Cubic BaPbZr2O6 from first principles

BaPbZr2O6 was built from BaCaTi2O6 (Fm-3m; itself made from BaTiO3 by substitution) by replacing Ti by Zr, then replacing Ca by Pb.

Method
Structure relaxed by r2SCAN in our DFT code. Also run on that structure: the hybrid PBE0@PBE (GPAW). Relaxed separately: PBEsol (our DFT code).

Computing times, on virtual CPUs of a shared Intel Xeon (Granite Rapids) server
Method | k-points | One run
r2SCAN (our DFT code) | 6×6×6 | 21 s on 1 CPU
r2SCAN (GPAW) | 6×6×6 | not given
PBEsol (our DFT code) | 6×6×6 | 8 s on 1 CPU
mBJ (VASP) | 6×6×6 | not given
PBE0@PBE (GPAW) | 3×3×3 | not given
One run is the wall time to compute the 10-atom cell from scratch, at fixed geometry with those k-points, plus any analysis of its bands, orbitals and charges, which differs between methods.

A machine-learned potential finds that this structure, once disturbed, distorts and gains at least 20 meV per atom. The PBE0@PBE k-mesh misses a band edge, which was reached by a step of 0.63 eV along the r2SCAN bands. Spin-orbit coupling is left out of the properties listed below, though the crystal holds Pb.

Structure
The crystal is cubic, Fm-3m (No. 225), with a = 8.365 Å. Its sites are O 24d (0, 1/4, 1/4); Pb 4b (0, 0, 1/2); Zr 8c (1/4, 1/4, 1/4); Ba 4a (0, 0, 0). Zr has 6 O at 2.09 Å.

Properties
Band gap (eV): r2SCAN gives 3.44, PBE0@PBE gives 5.18, PBEsol gives 2.93
Formation energy (eV/atom): r2SCAN gives −3.130, PBEsol gives −2.932
Volume per atom (Å³): r2SCAN gives 14.63, PBEsol gives 14.41
Bulk modulus (GPa): PBEsol gives 166
Harmonic-mean electron mass (m_e): r2SCAN gives 0.389, PBEsol gives 0.366
Mean electronic permittivity: PBEsol gives 5.95

In r2SCAN the gap is indirect; the valence edge is mainly O p; the conduction edge is mainly Pb p.

Experiment
A sample of this composition has been made, with a cell that fits Pm-3m (Pokharel et al., 2018).

Stability
At 0 K, r2SCAN finds it unstable, with imaginary vibration at the zone centre (down to 141i cm⁻¹).